Tetragonal Tl5Sn3 from first principles

This crystal was modelled from In5Sn3 (P4/mmm) by replacing In by Tl.

Method
r2SCAN: meta-GGA DFT (our DFT code), gave the structure
HSE06: hybrid DFT (our DFT code), relaxed for itself
PBEsol: plane-wave DFT (our DFT code), relaxed for itself
TM: meta-GGA DFT (VASP), relaxed for itself

Computing times, on virtual CPUs of a shared AMD EPYC server
Method | k-points | One run
r2SCAN (our DFT code) | 11×11×2 | 56 s on 1 CPU
r2SCAN (VASP) | 11×11×2 | not given
PBEsol (our DFT code) | 11×11×2 | 34 s on 1 CPU
TM (VASP) | 11×11×2 | not given
r2SCAN (our DFT code, second run) | 11×11×2 | 45 s on 1 CPU
HSE06 (our DFT code) | 9×9×2 | 2 min on 6 CPUs
One run is the wall time to compute the 8-atom cell from scratch, at fixed geometry with those k-points, plus any analysis of its bands, orbitals and charges, which differs between methods.

HSE06 tends to make a metal's bands too wide and its moments too large, so a GGA is often nearer to measurement. TM is Tao and Mo's meta-GGA, which comes from an expansion of the density matrix. The density of states is a broadened average over interpolated bands, and can be 20% or more from the value at the Fermi level itself.

Structure
Tetragonal, P4/mmm (No. 123), with a = 3.328 Å, c = 21.329 Å
Tl 1a (0, 0, 0), 2g (0, 0, 0.2429), 2h (1/2, 1/2, 0.3801)
Sn 1b (0, 0, 1/2), 2h (1/2, 1/2, 0.1238)

Properties
Property | r2SCAN | HSE06 | PBEsol | TM
Formation energy (eV/atom) | 0.078 | 0.078 | −0.001 | −0.029
Volume per atom (Å³) | 29.52 | 29.84 | 27.97 | 27.70
Bulk modulus (GPa) | n/a | 30 | n/a | n/a
Density of states at E_F (states/eV per atom) | 0.47 | 0.41 | 0.49 | 0.49
Highest phonon at Γ (cm⁻¹) | n/a | 68 | 89 | n/a

It has no band gap in r2SCAN, and the states at the Fermi level are mainly Tl p and Sn p. It has none in HSE06 either. The machine-learned potential PET-OMAD-S has no result, as it relaxes the crystal to another structure.

Stability
At 0 K, PBEsol finds almost no stiffness against one strain, though HSE06 finds no imaginary vibration at the zone centre. In r2SCAN it is unstable against its elements.